Relaxed structures: HfSiC2

Films of HfSiC2 with (11-20) faces were cut to different thicknesses. Each has the bulk's composition, and bare surfaces. Indices refer to the conventional cell of the ordered crystal (R3m). The in-plane lattice was held at the bulk's, and all atoms relaxed.

The (11-20) surface of HfSiC2 (R3m), 4.9 Å film, relaxed in r2SCAN (VASP):
12
Lattice="5.8762 -0.0106 0 -1.8425 5.409 0 0 0 16.2813" pbc="T T F"
Hf 2.912 2.08 6.369
C 0.939 5.373 6.443
C 4.892 2.765 6.682
Si -0.626 4.571 6.846
C 0.159 0.106 8.141
Si 0.039 2.047 8.141
C 1.883 2.636 8.141
Hf 2.113 4.786 8.141
Si -0.626 4.571 9.436
C 4.892 2.765 9.599
C 0.939 5.373 9.838
Hf 2.912 2.08 9.912

The (11-20) surface of HfSiC2 (R3m), 8.2 Å film, relaxed in r2SCAN (VASP):
20
Lattice="5.8762 -0.0106 0 -1.8425 5.409 0 0 0 19.5626" pbc="T T F"
Hf 2.882 2.052 6.323
C 0.853 5.354 6.406
C 4.804 2.743 6.841
Si -0.671 4.559 6.957
C 1.869 2.647 8.048
Hf 2.12 4.767 8.018
C 0.164 0.088 8.219
Si 0.078 2.044 8.187
Hf 3.042 2.081 9.781
C -0.696 2.766 9.781
Si -0.762 4.746 9.781
C 1.045 5.366 9.781
C 0.164 0.088 11.344
Si 0.078 2.044 11.376
C 1.869 2.647 11.515
Hf 2.12 4.767 11.545
Si -0.671 4.559 12.606
C 4.804 2.743 12.722
Hf 2.882 2.052 13.24
C 0.853 5.354 13.157

The (11-20) surface of HfSiC2 (R3m), 9.8 Å film, relaxed in r2SCAN (VASP):
24
Lattice="5.8762 -0.0106 0 -1.8425 5.409 0 0 0 21.2033" pbc="T T F"
Hf 2.842 2.035 6.309
C 0.796 5.343 6.403
C 4.734 2.724 6.93
Si -0.713 4.548 7.001
C 1.81 2.648 8.002
Hf 2.11 4.758 7.988
Si 0.06 2.029 8.234
C 0.148 0.076 8.269
Hf 3.083 2.086 9.673
C -0.678 2.784 9.848
Si -0.725 4.76 9.838
C 1.086 5.374 9.769
C 0.244 0.08 11.355
Si 0.196 2.055 11.365
C 2.007 2.67 11.434
Hf 2.162 4.79 11.531
C -0.773 2.781 12.934
Si -0.862 4.734 12.969
Hf 3.031 2.053 13.215
C 0.889 5.353 13.202
Si 0.209 1.843 14.202
C 5.656 0.019 14.273
C 1.717 2.639 14.8
Hf 1.921 4.74 14.894
